Relaxed structures: Cu

Films of Cu with (110) faces were cut to different thicknesses. Each has the bulk's composition, and bare surfaces. The in-plane lattice was held at the bulk's, and all atoms relaxed.

The (110) surface of Cu (Fm-3m), 5.1 Å film, relaxed in PBEsol (GPAW):
4
Lattice="2.5307 0 0 0 3.5789 0 0 0 16.794" pbc="T T F"
Cu 1.265 1.789 6.595
Cu 0 0 7.71
Cu 1.265 1.789 9.084
Cu 0 0 10.199

The (110) surface of Cu (Fm-3m), 5.1 Å film, relaxed in PBE (SIESTA):
4
Lattice="2.5628 0 0 0 3.6243 0 0 0 16.794" pbc="T T F"
Cu 1.281 1.812 6.544
Cu 0 0 7.718
Cu 1.281 1.812 9.076
Cu 0 0 10.25

The (110) surface of Cu (Fm-3m), 6.3 Å film, relaxed in PBEsol (GPAW):
5
Lattice="2.5307 0 0 0 3.5789 0 0 0 18.0586" pbc="T T F"
Cu 1.265 1.789 6.588
Cu 0 0 7.733
Cu 1.265 1.789 9.029
Cu 0 0 10.326
Cu 1.265 1.789 11.471

The (110) surface of Cu (Fm-3m), 6.3 Å film, relaxed in PBE (SIESTA):
5
Lattice="2.5628 0 0 0 3.6243 0 0 0 18.0586" pbc="T T F"
Cu 1.281 1.812 6.534
Cu 0 0 7.725
Cu 1.281 1.812 9.029
Cu 0 0 10.334
Cu 1.281 1.812 11.524

The (110) surface of Cu (Fm-3m), 7.6 Å film, relaxed in PBEsol (GPAW):
6
Lattice="2.5307 0 0 0 3.5789 0 0 0 19.3233" pbc="T T F"
Cu 1.265 1.789 6.583
Cu 0 0 7.721
Cu 1.265 1.789 9.047
Cu 0 0 10.276
Cu 1.265 1.789 11.603
Cu 0 0 12.741

The (110) surface of Cu (Fm-3m), 7.6 Å film, relaxed in PBE (SIESTA):
6
Lattice="2.5628 0 0 0 3.6243 0 0 0 19.3233" pbc="T T F"
Cu 1.281 1.812 6.522
Cu 0 0 7.709
Cu 1.281 1.812 9.031
Cu 0 0 10.292
Cu 1.281 1.812 11.614
Cu 0 0 12.801

The (110) surface of Cu (Fm-3m), 8.9 Å film, relaxed in PBEsol (GPAW):
7
Lattice="2.5307 0 0 0 3.5789 0 0 0 20.5879" pbc="T T F"
Cu 1.265 1.789 6.582
Cu 0 0 7.726
Cu 1.265 1.789 9.039
Cu 0 0 10.294
Cu 1.265 1.789 11.549
Cu 0 0 12.861
Cu 1.265 1.789 14.006

The (110) surface of Cu (Fm-3m), 8.9 Å film, relaxed in PBE (SIESTA):
7
Lattice="2.5628 0 0 0 3.6243 0 0 0 20.5879" pbc="T T F"
Cu 1.281 1.812 6.512
Cu 0 0 7.704
Cu 1.281 1.812 9.017
Cu 0 0 10.294
Cu 1.281 1.812 11.571
Cu 0 0 12.884
Cu 1.281 1.812 14.076
